Crystal record: BaMnRuP2 (I-4m2)

The starting structure is a calculated one from the Open Quantum Materials Database.

VASP relaxed the cell in PBEsol, with PBE PAW potentials (P, Mn_pv, Ru_pv, Ba_sv_GW), a 520 eV cutoff, Gaussian smearing of 0.1 eV. A copy was also relaxed with the machine-learned potential PET-OMat-S.

Computing times, on virtual CPUs of a shared AMD EPYC server
Method | k-points | One run
PBEsol (VASP) | 9×9×9 | not given
rMS-RPBEl (VASP) | 9×9×9 | not given
r2SCAN+rVV10 (our DFT code) | 9×9×9 | 84 s on 1 CPU
HSE06 (VASP) | 8×8×8 | not given
RPA@PBEsol (VASP) | n/a | not given
PET-OMat-S | n/a | under 1 s on 1 CPU
PBEsol+DMFT (w2dynamics) | 12×12×12 | not given
One run is the wall time to compute the 5-atom cell from scratch, at fixed geometry with those k-points, plus any analysis of its bands, orbitals and charges, which differs between methods. HSE06 (VASP) takes its exact exchange from every second k-point along each axis. The RPA's time for a cell covers about twenty starts of its program, on the primitive cell and several k-meshes, which count as one run. DMFT's k-points and times are for primitive cells, which can have fewer atoms, and one run covers its bands and all the iterations of its loop.

The formation energy's elemental references include antiferromagnetic fcc Mn and orthorhombic P. The anisotropy is the energy with the spins across an axis, as a mean over such directions, less that with them along it. Here that axis is the crystal's main axis of symmetry. It is the spin-orbit part alone, with no dipolar or shape energy, for a perfectly ordered crystal at 0 K, from the magnetic force theorem on a finer k-mesh than the one listed (in the first method, 17×17×17). In tests on 17 metals, PBEsol gave the measured sign for 16, but came within a factor of two for only 10. Bulk BaMnRuP2 was computed with parallel spins. At its relaxed geometry under PBEsol, the lower of two antiparallel starts ends within 15 meV per magnetic atom, so the true order is left open.

The crystal is tetragonal (I-4m2). Its primitive cell in POSCAR format:
BaMnRuP2
1.0
-3.8901 0 0
0 3.8901 0
1.945 -1.945 -6.1731
P Mn Ru Ba
2 1 1 1
Direct
0.6527 0.6527 0.3054
0.3473 0.3473 0.6946
0.25 0.75 0.5
0.75 0.25 0.5
0 0 0

At 0 K, PBEsol in our DFT code finds no imaginary vibration at the zone centre. The RPA's numerical error is about 5 meV per atom in a crystal with a clear gap and 15 in one without (40 in a magnetic metal), or at times three times that, so it doesn't resolve smaller differences. Its formation energies count from magnetic elements whose own energies can be 0.1 to 0.2 eV per atom off. In RPA@PBEsol (VASP), at the PBEsol geometry and so with some strain energy, this crystal's formation energy from the elements is −0.847 eV/atom.

Property | Method and value
Formation energy (eV/atom) | PBEsol gives −0.878, PET-OMat-S gives −0.846
Spin moment per atom (μB) | PBEsol gives 0.31
Volume per atom (Å³) | PBEsol gives 18.68, PET-OMat-S gives 19.69
Magnetocrystalline anisotropy (positive for an easy axis), in meV/atom | PBEsol gives 0.029

It has no band gap in PBEsol, and the states at the Fermi level are mainly Mn d and Ru d. LDA in our DFT code disagrees on the spin moment per atom, giving 0.06 μB. The hybrid HSE06 in our DFT code has no result, as its electronic state failed the program's own checks. Dynamical mean-field theory (PBEsol+DMFT in w2dynamics; U = 6 eV and J = 0.76 eV on Mn d; U = 4.7 eV and J = 0.62 eV on Ru d; a static U of 2 eV on P p) describes the paramagnet at 600 K. Such results depend on U and J, and some true Mott insulators stay metals. The paramagnet is a metal whose quasiparticles are damped, so its mass enhancement is rough. It has a mass enhancement of 2.5 and unscreened d moments of up to 1.5 μB.